Relaxed structures: Pd3AuInSn

In Pd3AuInSn, every In atom was replaced by Cu or Bi. Each began in the structure of Pd3AuInSn, and the atoms and the lattice relaxed within its symmetry.

Pd3AuInSn (P3m1), relaxed in RPBE (GPAW):
{"group": "P3m1", "cell": {"a": 4.659, "c": 5.777}, "sites": [["Au", "1a", 0, 0, 0.4933], ["In", "1b", "1/3", "2/3", 0.2151], ["Pd", "1a", 0, 0, 0.9942], ["Pd", "1b", "1/3", "2/3", 0.7213], ["Pd", "1c", "2/3", "1/3", 0.2831], ["Sn", "1c", "2/3", "1/3", 0.7931]]}

Pd3AuInSn (P3m1), relaxed in LAK (VASP):
{"group": "P3m1", "cell": {"a": 4.69, "c": 5.82}, "sites": [["Au", "1a", 0, 0, 0.4909], ["In", "1b", "1/3", "2/3", 0.205], ["Pd", "1a", 0, 0, 0.9932], ["Pd", "1b", "1/3", "2/3", 0.7114], ["Pd", "1c", "2/3", "1/3", 0.2935], ["Sn", "1c", "2/3", "1/3", 0.806]]}

Pd3AuBiSn (P3m1), unstable to distortion according to a learned potential, relaxed in RPBE (GPAW):
{"group": "P3m1", "cell": {"a": 4.715, "c": 6.07}, "sites": [["Au", "1a", 0, 0, 0.4974], ["Bi", "1b", "1/3", "2/3", 0.1993], ["Pd", "1a", 0, 0, 0.9745], ["Pd", "1b", "1/3", "2/3", 0.7018], ["Pd", "1c", "2/3", "1/3", 0.3311], ["Sn", "1c", "2/3", "1/3", 0.796]]}

Pd3AuBiSn (P3m1), unstable to distortion according to a learned potential, relaxed in LAK (VASP):
{"group": "P3m1", "cell": {"a": 4.694, "c": 6.426}, "sites": [["Au", "1a", 0, 0, 0.5007], ["Bi", "1b", "1/3", "2/3", 0.196], ["Pd", "1a", 0, 0, 0.9538], ["Pd", "1b", "1/3", "2/3", 0.6945], ["Pd", "1c", "2/3", "1/3", 0.36], ["Sn", "1c", "2/3", "1/3", 0.795]]}
